Relaxed structures: CsVMo2O8

Hydrostatic pressure was applied to CsVMo2O8. The atoms and the lattice relaxed at each pressure.

CsVMo2O8 (P-3m1), at 2 GPa, spin-polarized, relaxed in PBEsol (VASP):
{"group": "P-3m1", "cell": {"a": 5.635, "c": 7.535}, "sites": [["Cs", "1a", 0, 0, 0], ["Mo", "2d", "1/3", "2/3", 0.7251], ["O", "2d", "1/3", "2/3", 0.9548], ["O", "6i", 0.1601, 0.3203, 0.6493], ["V", "1b", 0, 0, 0.5]]}

CsVMo2O8 (P-3m1), at 4 GPa, spin-polarized, relaxed in PBEsol (VASP):
{"group": "P-3m1", "cell": {"a": 5.601, "c": 7.307}, "sites": [["Cs", "1a", 0, 0, 0], ["Mo", "2d", "1/3", "2/3", 0.7334], ["O", "2d", "1/3", "2/3", 0.9705], ["O", "6i", 0.1601, 0.3202, 0.6532], ["V", "1b", 0, 0, 0.5]]}

CsVMo2O8 (P-3m1), at 8 GPa, spin-polarized, relaxed in PBEsol (VASP):
{"group": "P-3m1", "cell": {"a": 5.539, "c": 7.01}, "sites": [["Cs", "1a", 0, 0, 0], ["Mo", "2d", "1/3", "2/3", 0.7462], ["O", "2d", "1/3", "2/3", 0.9941], ["O", "6i", 0.1605, 0.3211, 0.6574], ["V", "1b", 0, 0, 0.5]]}
